Relaxed structures: TiSn2Se6

Biaxial strain was applied to a sheet of TiSn2Se6 in its plane. Positive strain is tensile. Only the atoms relaxed in the strained cells.

A sheet of TiSn2Se6, relaxed in r2SCAN (VASP):
9
Lattice="10.0325 -0.0206 0 -0.6933 3.6856 0 0 0 16.2429" pbc="T T F"
Se 4.279 0.805 6.541
Se 0.619 2.025 6.621
Se 7.269 3.276 6.573
Ti 0 0 8.121
Sn 6.487 1.22 8.116
Sn 2.852 2.445 8.127
Se 8.72 1.64 9.621
Se 2.07 0.389 9.67
Se 5.061 2.86 9.701

A sheet of TiSn2Se6, +1% biaxial strain in its plane, relaxed in r2SCAN (VASP):
9
Lattice="10.133 -0.0208 0 -0.7003 3.7224 0 0 0 16.2429" pbc="T T F"
Se 4.321 0.813 6.553
Se 0.624 2.044 6.637
Se 7.34 3.308 6.59
Ti 0 0 8.121
Sn 6.551 1.232 8.118
Sn 2.882 2.469 8.125
Se 8.809 1.657 9.606
Se 2.093 0.394 9.653
Se 5.112 2.889 9.69

A sheet of TiSn2Se6, +1% biaxial strain in its plane, relaxed in PBEsol (VASP):
9
Lattice="10.1205 0.0248 0 -0.6829 3.6298 0 0 0 16.2429" pbc="T T F"
Se 4.35 0.818 6.522
Se 0.628 1.997 6.613
Se 7.401 3.271 6.588
Ti 0 0 8.121
Sn 6.542 1.231 8.141
Sn 2.895 2.424 8.102
Se 8.81 1.657 9.63
Se 2.037 0.383 9.655
Se 5.088 2.836 9.721

A sheet of TiSn2Se6, +2% biaxial strain in its plane, relaxed in r2SCAN (VASP):
9
Lattice="10.2333 -0.021 0 -0.7072 3.7593 0 0 0 16.2429" pbc="T T F"
Se 4.364 0.821 6.565
Se 7.411 3.34 6.607
Se 0.628 2.064 6.652
Ti 0 0 8.121
Sn 6.615 1.244 8.121
Sn 2.911 2.494 8.122
Se 2.115 0.398 9.636
Se 8.898 1.674 9.591
Se 5.162 2.917 9.678

A sheet of TiSn2Se6, +2% biaxial strain in its plane, relaxed in PBEsol (VASP):
9
Lattice="10.2207 0.025 0 -0.6896 3.6658 0 0 0 16.2429" pbc="T T F"
Se 4.389 0.826 6.536
Se 0.63 2.016 6.629
Se 7.469 3.303 6.605
Ti 0 0 8.121
Sn 6.607 1.243 8.141
Sn 2.924 2.448 8.102
Se 2.062 0.388 9.638
Se 8.901 1.675 9.613
Se 5.142 2.865 9.707

A sheet of TiSn2Se6, +4% biaxial strain in its plane, relaxed in r2SCAN (VASP):
9
Lattice="10.434 -0.0214 0 -0.7211 3.833 0 0 0 16.2429" pbc="T T F"
Se 4.451 0.837 6.59
Se 7.554 3.405 6.641
Se 0.639 2.105 6.685
Ti 0 0 8.121
Sn 6.743 1.268 8.127
Sn 2.97 2.543 8.116
Se 2.159 0.406 9.602
Se 9.074 1.707 9.558
Se 5.262 2.974 9.653

A sheet of TiSn2Se6, +4% biaxial strain in its plane, relaxed in PBEsol (VASP):
9
Lattice="10.4211 0.0255 0 -0.7031 3.7376 0 0 0 16.2429" pbc="T T F"
Se 4.462 0.839 6.566
Se 7.601 3.365 6.637
Se 0.635 2.055 6.67
Ti 0 0 8.121
Sn 6.733 1.267 8.132
Sn 2.985 2.497 8.111
Se 2.117 0.398 9.606
Se 9.082 1.709 9.573
Se 5.255 2.924 9.677
